Trigonal TiNb5C3 from first principles

TiNb5C3 was modelled from Nb2C (P-3m1) by replacing 16.7% of the Nb by Ti in an ordered pattern.

Method
r2SCAN: meta-GGA DFT, gave the structure
PBEsol: plane-wave DFT, relaxed for itself
SevenNet-0: machine-learned potential, relaxed for itself

Computing times, on virtual CPUs of a shared AMD EPYC server
Method | k-points | One run
r2SCAN | 7×7×7 | 59 s on 1 CPU
PBEsol | 7×7×7 | 39 s on 1 CPU
r2SCAN+SOC | 7×7×7 | 2 min on 1 CPU
SevenNet-0 | n/a | under 1 s on 1 CPU
One run is the wall time to compute the 9-atom cell from scratch, at fixed geometry with those k-points, plus any analysis of its bands, orbitals and charges, which differs between methods.

The formation energy's elemental references include diamond-cubic C. The density of states is a broadened average over interpolated bands, and can be 20% or more from the value at the Fermi level itself.

Structure
The crystal is trigonal, P31m (No. 157), with a = 5.398 Å, c = 4.964 Å. Its sites are C 3c (0, 0.6662, 0.002); Ti 1a (0, 0, 0.244); Nb 2b (1/3, 2/3, 0.251), 3c (0, 0.3312, 0.749).

Properties
Formation energy (eV/atom): r2SCAN gives −0.646, PBEsol gives −0.576, SevenNet-0 gives −0.572
Volume per atom (Å³): r2SCAN gives 13.92, PBEsol gives 13.60, SevenNet-0 gives 14.16
Density of states within 0.4 eV of E_F (states/eV per atom): r2SCAN gives 0.53, PBEsol gives 0.60

It has no band gap in r2SCAN, and the states at the Fermi level are mainly Nb d.

Stability
At 0 K, r2SCAN finds no imaginary vibration at the zone centre, though PBEsol finds it unstable against strain.